Relaxed structures: LaPdCuLi

Shear strain was applied to LaPdCuLi between [11-20] and [1-100]. The strain is the decrease of the right angle between them, in hundredths of a radian. Only the atoms relaxed in the strained cells.

LaPdCuLi (R3m), +1.2% shear strain between [11-20] and [1-100], relaxed in r2SCAN:
4
Lattice="0.015 2.5068 4.9296 -2.1784 -1.2664 4.9296 2.1634 -1.2404 4.9296" pbc="T T T"
La 0.002 0 0.017
Cu 0 0 3.003
Li 0 0 7.379
Pd -0.003 0 11.749

LaPdCuLi (R3m), +1.2% shear strain between [11-20] and [1-100], relaxed in PBEsol:
4
Lattice="0.0149 2.4785 4.8617 -2.1539 -1.2521 4.8617 2.139 -1.2264 4.8617" pbc="T T T"
La 0.001 0 0.018
Cu 0 0 2.969
Li 0.001 0 7.292
Pd -0.002 0 11.564

LaPdCuLi (R3m), +1.2% shear strain between [11-20] and [1-100], relaxed in HSE06:
4
Lattice="0.0152 2.5311 4.9304 -2.1996 -1.2787 4.9304 2.1844 -1.2524 4.9304" pbc="T T T"
La 0.003 0 0.025
Cu -0.001 0 3.023
Li 0 0 7.364
Pd -0.002 0 11.74

LaPdCuLi (R3m), +2.4% shear strain between [11-20] and [1-100], relaxed in r2SCAN:
4
Lattice="0.0301 2.5068 4.9296 -2.186 -1.2794 4.9296 2.1559 -1.2273 4.9296" pbc="T T T"
La 0.004 0 0.017
Cu 0.001 0 3.003
Li 0.001 0 7.379
Pd -0.005 0 11.748

LaPdCuLi (R3m), +2.4% shear strain between [11-20] and [1-100], relaxed in PBEsol:
4
Lattice="0.0297 2.4785 4.8617 -2.1613 -1.265 4.8617 2.1315 -1.2135 4.8617" pbc="T T T"
La 0.003 0 0.018
Cu 0 0 2.97
Li 0.001 0 7.292
Pd -0.004 0 11.564

LaPdCuLi (R3m), +2.4% shear strain between [11-20] and [1-100], relaxed in HSE06:
4
Lattice="0.0304 2.5311 4.9304 -2.2072 -1.2918 4.9304 2.1768 -1.2392 4.9304" pbc="T T T"
La 0.006 0 0.025
Cu -0.002 0 3.023
Li 0 0 7.364
Pd -0.005 0 11.74

LaPdCuLi (R3m), +3.6% shear strain between [11-20] and [1-100], relaxed in r2SCAN:
4
Lattice="0.0451 2.5068 4.9296 -2.1935 -1.2925 4.9296 2.1484 -1.2143 4.9296" pbc="T T T"
Cu 0.001 0.001 3.004
La -2.188 -1.293 4.947
Li 0.001 0 7.379
Pd -0.008 -0.001 11.747

LaPdCuLi (R3m), +3.6% shear strain between [11-20] and [1-100], relaxed in PBEsol:
4
Lattice="0.0446 2.4785 4.8617 -2.1687 -1.2779 4.8617 2.1241 -1.2006 4.8617" pbc="T T T"
La 0.004 0 0.017
Cu 0 0.001 2.971
Li 0.002 0 7.291
Pd -0.006 -0.001 11.563

LaPdCuLi (R3m), +3.6% shear strain between [11-20] and [1-100], relaxed in HSE06:
4
Lattice="0.0456 2.5311 4.9304 -2.2148 -1.305 4.9304 2.1692 -1.2261 4.9304" pbc="T T T"
Cu -0.002 0 3.024
La -2.205 -1.305 4.955
Li 0 0 7.364
Pd -0.007 -0.001 11.739
